Relaxed structures: LiInTe2

In LiInTe2, every Te atom was replaced by S or Se. Each began in the structure of LiInTe2, and the atoms and the lattice relaxed within its symmetry.

LiInTe2 (I-42d), relaxed in revPBE (Quantum ESPRESSO):
{"group": "I-42d", "cell": {"a": 6.597, "c": 12.901}, "sites": [["In", "4b", 0, 0, 0.5], ["Li", "4a", 0, 0, 0], ["Te", "8d", 0.2448, 0.25, 0.125]]}

LiInTe2 (I-42d), relaxed in r2SCAN+D3(BJ) (GPAW):
{"group": "I-42d", "cell": {"a": 6.43, "c": 12.573}, "sites": [["In", "4b", 0, 0, 0.5], ["Li", "4a", 0, 0, 0], ["Te", "8d", 0.2429, 0.25, 0.125]]}

LiInTe2 (I-42d), relaxed in PBEsol (SIESTA):
{"group": "I-42d", "cell": {"a": 6.427, "c": 12.661}, "sites": [["In", "4b", 0, 0, 0.5], ["Li", "4a", 0, 0, 0], ["Te", "8d", 0.2399, 0.25, 0.125]]}

LiInS2 (I-42d), relaxed in revPBE (Quantum ESPRESSO):
{"group": "I-42d", "cell": {"a": 5.807, "c": 11.38}, "sites": [["In", "4b", 0, 0, 0.5], ["Li", "4a", 0, 0, 0], ["S", "8d", 0.2472, 0.25, 0.125]]}

LiInS2 (I-42d), relaxed in r2SCAN+D3(BJ) (GPAW):
{"group": "I-42d", "cell": {"a": 5.663, "c": 11.175}, "sites": [["In", "4b", 0, 0, 0.5], ["Li", "4a", 0, 0, 0], ["S", "8d", 0.2429, 0.25, 0.125]]}

LiInS2 (I-42d), relaxed in PBEsol (SIESTA):
{"group": "I-42d", "cell": {"a": 5.684, "c": 11.248}, "sites": [["In", "4b", 0, 0, 0.5], ["Li", "4a", 0, 0, 0], ["S", "8d", 0.2401, 0.25, 0.125]]}

LiInSe2 (I-42d), relaxed in PBE (VASP):
{"group": "I-42d", "cell": {"a": 6.04, "c": 11.866}, "sites": [["In", "4b", 0, 0, 0.5], ["Li", "4a", 0, 0, 0], ["Se", "8d", 0.2419, 0.25, 0.125]]}

LiInSe2 (I-42d), relaxed in revPBE (Quantum ESPRESSO):
{"group": "I-42d", "cell": {"a": 6.109, "c": 11.938}, "sites": [["In", "4b", 0, 0, 0.5], ["Li", "4a", 0, 0, 0], ["Se", "8d", 0.2453, 0.25, 0.125]]}

LiInSe2 (I-42d), relaxed in PBEsol (SIESTA):
{"group": "I-42d", "cell": {"a": 5.962, "c": 11.794}, "sites": [["In", "4b", 0, 0, 0.5], ["Li", "4a", 0, 0, 0], ["Se", "8d", 0.239, 0.25, 0.125]]}
